Relaxed structures: Ga2CO

In Ga2CO, every Ga atom was replaced by Al, Sc or In. Each began in the structure of Ga2CO, and the atoms and the lattice relaxed within its symmetry.

Al2CO (P-6m2), relaxed in PBE:
{"group": "P-6m2", "cell": {"a": 3.475, "c": 4.091}, "sites": [["Al", "1a", 0, 0, 0], ["Al", "1f", "2/3", "1/3", 0.5], ["C", "1e", "2/3", "1/3", 0], ["O", "1b", 0, 0, 0.5]]}

Sc2CO (P-6m2), relaxed in PBE:
{"group": "P-6m2", "cell": {"a": 3.807, "c": 4.507}, "sites": [["C", "1e", "2/3", "1/3", 0], ["O", "1b", 0, 0, 0.5], ["Sc", "1a", 0, 0, 0], ["Sc", "1f", "2/3", "1/3", 0.5]]}

In2CO (P3m1), relaxed in PBE:
{"group": "P3m1", "cell": {"a": 3.701, "c": 5.751}, "sites": [["C", "1a", 0, 0, 0.3895], ["In", "1a", 0, 0, 0.0084], ["In", "1b", "1/3", "2/3", 0.4756], ["O", "1b", "1/3", "2/3", 0.8765]]}

Sc2CO (P3m1), held on the lattice of Ga2CO, relaxed in PBE:
{"group": "P3m1", "cell": {"a": 3.336, "c": 5.31}, "sites": [["C", "1a", 0, 0, 0.3714], ["O", "1b", "1/3", "2/3", 0.8869], ["Sc", "1a", 0, 0, 0.9986], ["Sc", "1b", "1/3", "2/3", 0.4932]]}
